Relaxed structures: Ru4Cu3O12

The amount of Sn in Ru4Cu3O12 was varied, by putting it in place of one Ru atom in cells of 38 and 19 atoms. In each cell the atoms and the lattice relaxed.

Ru4Cu3O12 (Im-3), relaxed in r2SCAN+rVV10:
{"group": "Im-3", "cell": {"a": 7.288}, "sites": [["Cu", "6b", 0, 0, 0.5], ["O", "24g", 0, 0.3148, 0.1767], ["Ru", "8c", 0.25, 0.25, 0.25]]}

Ru4Cu3O12 (Im-3), relaxed in HISS:
{"group": "Im-3", "cell": {"a": 7.249}, "sites": [["Cu", "6b", 0, 0, 0.5], ["O", "24g", 0, 0.3176, 0.173], ["Ru", "8c", 0.25, 0.25, 0.25]]}

Sn substituting for Ru in Ru4Cu3O12 (Im-3), 12.5% Sn, relaxed in r2SCAN:
{"group": "R-3", "cell": {"a": 10.424, "c": 12.61}, "sites": [["Cu", "18f", 0.0034, 0.5006, 0.7508], ["O", "18f", 0.0104, 0.8395, 0.4166], ["O", "18f", 0.0145, 0.8496, 0.9144], ["O", "18f", 0.0441, 0.7767, 0.7035], ["O", "18f", 0.0449, 0.7799, 0.2059], ["Ru", "3a", 0, 0, 0], ["Ru", "9d", 0, 0.5, 0.5], ["Ru", "9e", 0, 0.5, 0], ["Sn", "3b", 0, 0, 0.5]]}

Sn substituting for Ru in Ru4Cu3O12 (Im-3), 12.5% Sn, relaxed in PBEsol:
{"group": "R-3", "cell": {"a": 10.399, "c": 12.576}, "sites": [["Cu", "18f", 0.0039, 0.5006, 0.7508], ["O", "18f", 0.0115, 0.8389, 0.4169], ["O", "18f", 0.0156, 0.8507, 0.9143], ["O", "18f", 0.0435, 0.7771, 0.7042], ["O", "18f", 0.0439, 0.7796, 0.2068], ["Ru", "3a", 0, 0, 0], ["Ru", "9d", 0, 0.5, 0.5], ["Ru", "9e", 0, 0.5, 0], ["Sn", "3b", 0, 0, 0.5]]}

Sn substituting for Ru in Ru4Cu3O12 (Im-3), 12.5% Sn, relaxed in r2SCAN+rVV10:
{"group": "R-3", "cell": {"a": 10.4, "c": 12.575}, "sites": [["Cu", "18f", 0.0035, 0.5006, 0.7508], ["O", "18f", 0.0103, 0.8393, 0.4167], ["O", "18f", 0.0144, 0.8496, 0.9143], ["O", "18f", 0.0442, 0.7769, 0.7034], ["O", "18f", 0.0448, 0.7801, 0.2059], ["Ru", "3a", 0, 0, 0], ["Ru", "9d", 0, 0.5, 0.5], ["Ru", "9e", 0, 0.5, 0], ["Sn", "3b", 0, 0, 0.5]]}

Sn substituting for Ru in Ru4Cu3O12 (Im-3), 12.5% Sn, relaxed in HSE06:
{"group": "R-3", "cell": {"a": 10.388, "c": 12.556}, "sites": [["Cu", "18f", 0.0029, 0.4996, 0.752], ["O", "18f", 0.0087, 0.8376, 0.4174], ["O", "18f", 0.015, 0.8476, 0.912], ["O", "18f", 0.045, 0.7759, 0.7008], ["O", "18f", 0.0482, 0.7849, 0.2056], ["Ru", "3a", 0, 0, 0], ["Ru", "9d", 0, 0.5, 0.5], ["Ru", "9e", 0, 0.5, 0], ["Sn", "3b", 0, 0, 0.5]]}

Sn substituting for Ru in Ru4Cu3O12 (Im-3), 12.5% Sn, relaxed in HISS:
{"group": "R-3", "cell": {"a": 10.351, "c": 12.525}, "sites": [["Cu", "18f", 0.0028, 0.4986, 0.7524], ["O", "18f", 0.0064, 0.8368, 0.4169], ["O", "18f", 0.0152, 0.8447, 0.9108], ["O", "18f", 0.0463, 0.7741, 0.6992], ["O", "18f", 0.0513, 0.7868, 0.2045], ["Ru", "3a", 0, 0, 0], ["Ru", "9d", 0, 0.5, 0.5], ["Ru", "9e", 0, 0.5, 0], ["Sn", "3b", 0, 0, 0.5]]}

Sn substituting for Ru in Ru4Cu3O12 (Im-3), 25% Sn, relaxed in r2SCAN:
{"group": "R-3", "cell": {"a": 10.518, "c": 6.284}, "sites": [["Cu", "9e", 0, 0.5, 0], ["O", "18f", 0.0122, 0.1722, 0.6649], ["O", "18f", 0.0431, 0.2637, 0.0893], ["Ru", "9d", 0, 0.5, 0.5], ["Sn", "3b", 0, 0, 0.5]]}

Sn substituting for Ru in Ru4Cu3O12 (Im-3), 25% Sn, relaxed in PBEsol:
{"group": "R-3", "cell": {"a": 10.503, "c": 6.267}, "sites": [["Cu", "9e", 0, 0.5, 0], ["O", "18f", 0.0137, 0.1746, 0.6632], ["O", "18f", 0.0421, 0.2622, 0.0875], ["Ru", "9d", 0, 0.5, 0.5], ["Sn", "3b", 0, 0, 0.5]]}

Sn substituting for Ru in Ru4Cu3O12 (Im-3), 25% Sn, relaxed in r2SCAN+rVV10:
{"group": "R-3", "cell": {"a": 10.495, "c": 6.266}, "sites": [["Cu", "9e", 0, 0.5, 0], ["O", "18f", 0.0122, 0.1723, 0.6646], ["O", "18f", 0.043, 0.2634, 0.0894], ["Ru", "9d", 0, 0.5, 0.5], ["Sn", "3b", 0, 0, 0.5]]}

Sn substituting for Ru in Ru4Cu3O12 (Im-3), 25% Sn, relaxed in HSE06:
{"group": "R-3", "cell": {"a": 10.485, "c": 6.246}, "sites": [["Cu", "9e", 0, 0.5, 0], ["O", "18f", 0.01, 0.1715, 0.6652], ["O", "18f", 0.0443, 0.264, 0.0922], ["Ru", "9d", 0, 0.5, 0.5], ["Sn", "3b", 0, 0, 0.5]]}

Sn substituting for Ru in Ru4Cu3O12 (Im-3), 25% Sn, relaxed in HISS:
{"group": "R-3", "cell": {"a": 10.436, "c": 6.223}, "sites": [["Cu", "9e", 0, 0.5, 0], ["O", "18f", 0.0082, 0.1703, 0.6656], ["O", "18f", 0.0458, 0.265, 0.0957], ["Ru", "9d", 0, 0.5, 0.5], ["Sn", "3b", 0, 0, 0.5]]}
